Relaxed structures: Si

One point defect at a time was put into pure Si: Si interstitial; Li interstitial. The perfect cell has 36 atoms. Its lattice was held, and the atoms relaxed.

A neutral Si interstitial in Si (Cmcm), 36-atom cell, spin-polarized, relaxed in PBE (GPAW):
37
Lattice="-5.3808 0 5.786 -5.3808 0 -5.786 0 -12.7621 0" pbc="T T T"
Si -6.122 -10.78 -3.831
Si -6.143 -8.419 -3.814
Si -4.606 -4.415 -3.793
Si -4.553 -2.054 -3.789
Si -5.055 -11.636 -1.884
Si -5.064 -7.59 -1.877
Si -2.766 -7.126 -1.874
Si -7.994 -5.728 -1.873
Si -5.691 -5.276 -1.878
Si -5.64 -1.194 -1.869
Si -7.955 -0.719 -1.868
Si -2.699 -12.13 -1.801
Si -3.551 -10.446 0.021
Si -8.14 -12.113 0.055
Si -10.446 -11.68 0.053
Si -6.134 -10.764 0.051
Si -6.133 -8.42 0.051
Si -10.453 -7.552 0.052
Si -8.148 -7.117 0.053
Si -2.608 -5.729 0.053
Si -0.308 -5.237 0.052
Si -4.617 -4.438 0.053
Si -4.585 -2.072 0.055
Si -0.235 -1.245 0.054
Si -2.541 -0.84 0.056
Si -2.704 -12.122 1.91
Si -5.05 -11.637 1.984
Si -5.066 -7.59 1.982
Si -2.766 -7.125 1.98
Si -7.994 -5.729 1.979
Si -5.691 -5.275 1.984
Si -5.641 -1.193 1.978
Si -7.958 -0.721 1.974
Si -6.118 -10.785 3.933
Si -6.144 -8.422 3.919
Si -4.605 -4.413 3.899
Si -4.551 -2.052 3.897

A neutral Li interstitial in Si (Cmcm), 36-atom cell, relaxed in PBE (GPAW):
{"group": "Pm", "cell": {"a": 7.901, "b": 12.762, "c": 7.901, "beta": 94.16}, "sites": [["Li", "1a", 0.7267, 0, 0.8934], ["Si", "2c", 0.0277, 0.3414, 0.0314], ["Si", "2c", 0.0915, 0.1958, 0.4254], ["Si", "2c", 0.0952, 0.407, 0.7651], ["Si", "2c", 0.2379, 0.0929, 0.906], ["Si", "2c", 0.2431, 0.3042, 0.2454], ["Si", "2c", 0.3041, 0.1601, 0.6413], ["Si", "2c", 0.3613, 0.341, 0.6977], ["Si", "2c", 0.4232, 0.1954, 0.0926], ["Si", "2c", 0.4288, 0.407, 0.4315], ["Si", "2c", 0.5689, 0.0937, 0.5729], ["Si", "2c", 0.5746, 0.3053, 0.9137], ["Si", "2c", 0.639, 0.1594, 0.3068], ["Si", "2c", 0.6946, 0.3405, 0.3646], ["Si", "2c", 0.7553, 0.1994, 0.7582], ["Si", "2c", 0.7618, 0.407, 0.0993], ["Si", "2c", 0.9046, 0.093, 0.2407], ["Si", "2c", 0.9116, 0.3047, 0.5766], ["Si", "2c", 0.9726, 0.1601, 0.9742]]}
